Relaxed structures: Mg2CdSe2S

The amount of As in Mg2CdSe2S was varied, by putting it in place of one Se atom in cells of 36 and 12 atoms. In each cell the atoms and the lattice relaxed.

As substituting for Se in Mg2CdSe2S (Cmc21), 8.33% As, spin-polarized, relaxed in r2SCAN (VASP):
36
Lattice="6.2564 3.6902 -6.742 0.0517 7.2388 6.7137 6.3573 -3.6888 6.837" pbc="T T T"
Se 8.399 2.405 -4.174
Se 4.221 2.544 -4.169
S 6.231 6.127 -4.113
Se 6.318 8.549 -0.874
S 2.117 1.131 -0.766
Se 6.315 1.244 -0.803
Se 10.466 1.204 -0.759
As 4.176 4.74 -0.76
S 8.46 4.851 -0.705
Mg 4.125 2.29 0.023
Mg 8.393 2.519 0.005
Cd 6.285 6.012 0.033
Se 2.188 5.986 2.378
Se 4.249 2.393 2.581
Se 8.364 2.427 2.575
S 6.303 6.117 2.625
Se 10.62 6.087 2.557
S 6.315 -1.241 2.68
Mg 4.322 4.86 3.303
Mg 6.331 8.443 3.346
Mg 6.311 1.1 3.378
Mg 10.507 1.339 3.385
Cd 2.059 1.205 3.49
Cd 8.403 4.945 3.458
Se 6.322 1.183 5.937
Se 4.223 4.792 5.879
S 8.518 4.842 6.02
Mg 8.398 2.494 6.614
Mg 4.195 2.369 6.732
Mg 2.15 6.056 6.713
Cd 6.389 5.998 6.83
Mg 10.534 6.011 6.787
Cd 6.408 -1.3 6.894
Mg 6.43 1.103 10.133
Mg 4.349 4.825 10.128
Cd 8.47 4.776 10.218

As substituting for Se in Mg2CdSe2S (Cmc21), 8.33% As, spin-polarized, relaxed in PBEsol (VASP):
36
Lattice="6.2361 3.6979 -6.6935 0.0657 7.2207 6.6604 6.3477 -3.6865 6.8036" pbc="T T T"
Se 8.381 2.428 -4.129
Se 4.198 2.555 -4.117
S 6.234 6.117 -4.092
Se 6.307 8.518 -0.867
S 2.09 1.131 -0.778
Se 6.297 1.237 -0.772
Se 10.448 1.219 -0.728
As 4.167 4.737 -0.727
S 8.419 4.863 -0.698
Mg 4.094 2.282 0.026
Mg 8.369 2.534 0.017
Cd 6.264 6.004 0.04
Se 2.207 5.989 2.337
Se 10.601 6.078 2.547
Se 4.231 2.373 2.584
Se 8.348 2.449 2.588
S 6.323 6.113 2.6
S 6.324 -1.256 2.661
Mg 4.339 4.852 3.255
Mg 6.329 8.436 3.324
Mg 6.306 1.084 3.355
Mg 10.493 1.359 3.408
Cd 8.399 4.954 3.441
Cd 2.051 1.201 3.475
Se 4.24 4.792 5.834
Se 6.307 1.15 5.915
S 8.496 4.855 5.975
Mg 8.38 2.497 6.531
Mg 4.184 2.365 6.674
Mg 2.153 6.042 6.657
Mg 10.519 6.004 6.749
Cd 6.385 5.987 6.785
Cd 6.399 -1.312 6.863
Mg 6.443 1.091 10.054
Mg 4.364 4.811 10.058
Cd 8.473 4.759 10.145

As substituting for Se in Mg2CdSe2S (Cmc21), 25% As, spin-polarized, relaxed in r2SCAN (VASP):
12
Lattice="-0.1651 0.1588 6.6995 0.0373 7.3352 0.1671 -6.3602 -3.6994 0.0636" pbc="T T T"
Mg -4.263 2.51 0.249
Se -2.072 6.167 2.617
S -6.394 -1.152 2.674
Se -4.193 2.417 2.828
Mg -1.943 1.225 3.356
Mg -6.356 1.169 3.487
Cd -4.252 4.965 3.614
S -4.453 -2.347 6.004
As -2.402 1.384 5.972
Se -0.157 5.175 5.971
Cd -0.222 2.632 6.692
Mg -2.393 6.16 6.738

As substituting for Se in Mg2CdSe2S (Cmc21), 25% As, spin-polarized, relaxed in PBEsol (VASP):
12
Lattice="-0.1916 0.178 6.6214 0.0368 7.3274 0.1861 -6.3556 -3.6953 0.0775" pbc="T T T"
Mg -4.262 2.522 0.273
S -6.37 -1.153 2.642
Se -2.089 6.154 2.622
Se -4.179 2.43 2.867
Mg -1.914 1.222 3.324
Mg -6.352 1.161 3.469
Cd -4.253 4.97 3.607
S -4.509 -2.308 5.946
As -2.446 1.409 5.907
Se -0.188 5.181 5.935
Mg -2.47 -1.143 6.474
Cd -0.273 2.642 6.6
